Crystal record: LuInC3N6 (R3c)

LuInC3N6 was built from Sc2C3N6 (R-3c) by replacing Sc by Lu, then replacing 50% of the Lu by In in an ordered pattern.

We optimised the atoms and lattice with plane-wave r2SCAN in our DFT code, keeping the symmetry. For comparison we relaxed it with the hybrid HSE06 (our DFT code) and PBEsol (our DFT code).

Computing times, on virtual CPUs of a shared AMD EPYC server
Method | k-points | One run
r2SCAN (our DFT code) | 4×4×4 | 69 s on 1 CPU
PBEsol (our DFT code) | 4×4×4 | 50 s on 1 CPU
r2SCAN+SOC (our DFT code) | 4×4×4 | 84 s on 2 CPUs
r2SCAN-L (VASP) | 4×4×4 | not given
CAM-B3LYP (our DFT code) | 3×3×3 | 94 s on 2 CPUs
HSE06 (our DFT code) | 3×3×3 | 74 s on 2 CPUs
One run is the wall time to compute the 22-atom cell from scratch, at fixed geometry with those k-points, plus any analysis of its bands, orbitals and charges, which differs between methods. Semilocal runs correct the energies, forces and stresses of CAM-B3LYP (our DFT code) and HSE06 (our DFT code) for a coarse k-mesh, and a single run's time leaves them out.

The formation energy's elemental references include diamond-cubic C. The HSE06 k-mesh is coarse, which can put its gap about 0.05 eV off.

Property | r2SCAN | HSE06 | PBEsol
Band gap (eV) | 3.28 | 4.09 | 2.74
Formation energy (eV/atom) | −0.505 | −0.385 | −0.389
Volume per atom (Å³) | 14.67 | 14.82 | 14.65
Mean static permittivity | 8.7 | n/a | 9.3
Bulk modulus (GPa) | n/a | 83 | 80
Harmonic-mean electron mass (m_e) | 0.883 | 0.805 | 0.879

In r2SCAN the gap is direct; the valence edge is mainly N p; the conduction edge is mainly In s and N p. CAM-B3LYP typically makes a semiconductor's gap 2.5 eV too wide. The hybrid CAM-B3LYP in our DFT code disagrees on the band gap, giving 7.00 eV.

At 0 K, r2SCAN finds no imaginary vibration at the zone centre. Its r2SCAN energy of mixing from Lu2C3N6 and In2C3N6 in the R-3c structure is +8 meV/atom.

{"space_group": "R3c (No. 161, hexagonal axes)", "abc_angstrom": [6.19, 6.19, 29.183], "angles": [90, 90, 120], "sites": [["C", "18b", 0.0103, 0.3055, 0.2499], ["N", "18b", 0.3236, 0.0576, 0.2099], ["N", "18b", 0.0724, 0.3342, 0.2901], ["Lu", "6a", 0, 0, 0.3359], ["In", "6a", 0, 0, 0.1644]]}

Lu has 6 N at 2.28 to 2.31 Å; In has 6 N at 2.22 to 2.28 Å.